Computed properties of Na2TiCrTe4 (P2/m)

This crystal was derived from Na2TiCrSe4 (P2/m) by replacing Se by Te.

Method
Our DFT code relaxed the cell in r2SCAN, with our DFT code's soft PAW datasets, plane waves to 500 eV, Gaussian smearing of 0.1 eV. A copy was also relaxed with PBEsol (our DFT code), the machine-learned potential MACE-MPA-0 and r2SCAN+rVV10 (our DFT code).

Computing times, on virtual CPUs of a shared AMD EPYC server
Method | k-points | One run
r2SCAN (our DFT code) | 6×10×5 | 3.3 min on 2 CPUs
PBEsol (our DFT code) | 6×10×5 | 1.7 min on 2 CPUs
r2SCAN+rVV10 (our DFT code) | 6×10×5 | 2.1 min on 2 CPUs
TM (VASP) | 6×10×5 | not given
HSE06 (our DFT code) | 5×8×4 | 2.6 min on 8 CPUs
MACE-MPA-0 | n/a | under 1 s on 1 CPU
PBEsol+DMFT (w2dynamics) | 8×6×6 | not given
One run is the wall time to compute the 8-atom cell from scratch, at fixed geometry with those k-points, plus any analysis of its bands, orbitals and charges, which differs between methods. DMFT's k-points and times are for primitive cells, which can have fewer atoms, and one run covers its bands and all the iterations of its loop.

The density of states is a broadened average over interpolated bands, and can be 20% or more from the value at the Fermi level itself. Bulk Na2TiCrTe4 was computed with parallel spins. At its relaxed geometry under PBEsol, the lower of two antiparallel starts ends within 15 meV per magnetic atom, so the true order is left open.

Properties
Property | r2SCAN | PBEsol | MACE-MPA-0 | r2SCAN+rVV10
Formation energy (eV/atom) | −0.861 | −0.599 | −0.660 | −0.850
Spin moment per atom (μB) | 0.50 | 0.50 | n/a | 0.50
Volume per atom (Å³) | 26.93 | 25.81 | 27.15 | 26.39
Bulk modulus (GPa) | n/a | 39 | 32 | n/a
Density of states at E_F (states/eV per atom) | 0.23 | 0.42 | n/a | 0.25
Shear modulus (GPa) | n/a | 20 | 16 | n/a
Debye temperature from elasticity (K) | n/a | 220 | 200 | n/a
Highest phonon at Γ (cm⁻¹) | 237 | 238 | 201 | n/a

It has no band gap in r2SCAN. Dynamical mean-field theory (PBEsol+DMFT in w2dynamics; U = 4.5 eV and J = 0.7 eV on Cr d; U = 3.7 eV and J = 0.57 eV on Ti d; a static U of 2 eV on Te p) describes the paramagnet at 600 K. Such results depend on U and J, and some true Mott insulators stay metals. The paramagnet is a metal whose carriers scatter off the localised d electrons of Cr, so no mass enhancement is given. It has unscreened d moments of up to 3.7 μB.

Stability
At 0 K, r2SCAN finds no imaginary vibration at the zone centre.

Structure
Monoclinic, P2/m (No. 10), with a = 7.128 Å, b = 4.093 Å, c = 7.753 Å, β = 107.8°
Na 1a (0, 0, 0), 1e (1/2, 1/2, 0)
Ti 1g (1/2, 0, 1/2)
Cr 1f (0, 1/2, 1/2)
Te 2m (0.231, 0, 0.706), 2n (0.259, 1/2, 0.290)